Lu3Sb3V2O14 (C2)

The starting structure is that of Pr3Mn2Sb3O14 (R-3m), with Mn replaced by V, and Pr replaced by Lu.

VASP relaxed the atoms and the lattice in PBE+U, with PBE PAW potentials (O, V_pv, Sb, Lu_3), a 520 eV cutoff, Gaussian smearing of 0.05 eV, U = 3.25 eV on V d and 4×4×4 k-points along the computed cell's own vectors. r2SCAN was run once at that geometry, with no U, from the same starting spins. The spins are collinear and spin–orbit coupling is left out, so no moment has an orbital part. An atom's moment is the part within a sphere round it, so the atoms' moments needn't add up to the cell's. In a test, such moments on V to Ni lay typically 0.2 to 0.4 μB from measured ordered moments. In a test, a search of spin orders like the one below ended with antiparallel spins for three in four known antiferromagnets, and with parallel ones for seven in eight ferromagnets.

Computing times, on virtual CPUs of a shared Intel Xeon server
Method | k-points | Work | Runs | Total CPU time
PBE+U (VASP) | 4×4×4 | 1 cell of 22 atoms, relaxed | 13 | 7.8 h
r2SCAN (VASP) | 4×4×4 | 1 cell of 22 atoms, fixed geometry | 1 | 91 min
A total includes any relaxation, mostly from another method's geometry, and further runs for band edges, spin states, other properties or references, whose cells and meshes can differ.

The relaxed crystal lies within 0.1 Å of the higher symmetry C2/m. In a test of crystals so near a higher symmetry, about one in twenty had stopped over 1 meV per atom short of its minimum. With the Lu_3 pseudopotential, Lu's bonds to O and F come out up to about 1% shorter than in all-electron runs with the same functional, and volumes up to 4% smaller. In a metal, r2SCAN tends to overstate moments. The PBE+U formation energy is against the pure elements, each relaxed by the same method but with no U on V. It includes the fitted corrections of Wang et al. (2021) that the Materials Project uses: −0.687 eV for each O and −1.700 eV for each V. In a test on known compounds, such values lay typically 0.05 eV per atom from measured enthalpies, and over 0.18 in one case of ten. It doesn't show whether the crystal is stable against other compounds.

The crystal is monoclinic, C2 (No. 5), with a = 12.301 Å, b = 7.332 Å, c = 7.189 Å, β = 123.2°. These and the sites are of the conventional cell, and the computed one has 22 atoms.

Element | Site | Position | Spin moment in PBE+U (μB) | Spin moment in r2SCAN (μB)
O | 4c | 0.3764, 0.0011, 0.1257 | 0.01 | 0.02
O | 4c | 0.3247, 0.0009, 0.5704 | 0.00 | 0.01
O | 4c | 0.1186, 0.7881, 0.1716 | −0.01 | −0.01
O | 4c | 0.1188, 0.2134, 0.1717 | −0.01 | −0.01
O | 4c | 0.0982, 0.0009, 0.8577 | 0.00 | 0.00
O | 4c | 0.1300, 0.2248, 0.5995 | 0.00 | 0.00
O | 4c | 0.3700, 0.2772, 0.4007 | 0.00 | 0.00
V | 2b | 0, 0.0010, 1/2 | −2.62 | −2.50
V | 2a | 0, 0.5021, 0 | 2.72 | 2.66
Sb | 4c | 0.2500, 0.2509, 1/2 | −0.01 | −0.02
Sb | 2a | 0, 0.0009, 0 | −0.01 | −0.02
Lu | 4c | 0.2499, 0.2510, 0.0001 | 0.00 | 0.00
Lu | 2b | 0, 0.5011, 1/2 | 0.00 | 0.00

Net spin moment of the 22-atom cell: PBE+U gives 0.03 μB, r2SCAN gives 0.07 μB
Formation energy: PBE+U gives −2.731 eV/atom
Volume: PBE+U gives 12.33 Å³ per atom

In PBE+U the state given has antiparallel spins that cancel, and no gap or one of under 0.1 eV. Its spins started with sizes of 3 μB on V. The crystal was first relaxed from a start with parallel spins, and one other pattern of signs was then tried at that geometry. That lay 3 meV per atom of V below the first state, so it was relaxed in its turn and was taken further. The first had parallel spins, with a net moment of 5.70 μB for this cell. So small a difference leaves the true order open. While the symmetry was kept, the lowest of these states had partly filled d levels and no gap. So it was relaxed again with no symmetry, which lets the d orbitals fill otherwise. That lowered it by 28 meV per atom, and gave the structure and values here. The orders weren't compared again. Any distortions of under 0.02 Å were then averaged out. The crystal started in the space group R-3m and ended in C2. That change may belong to this one state at 0 K, and need not be seen in a sample.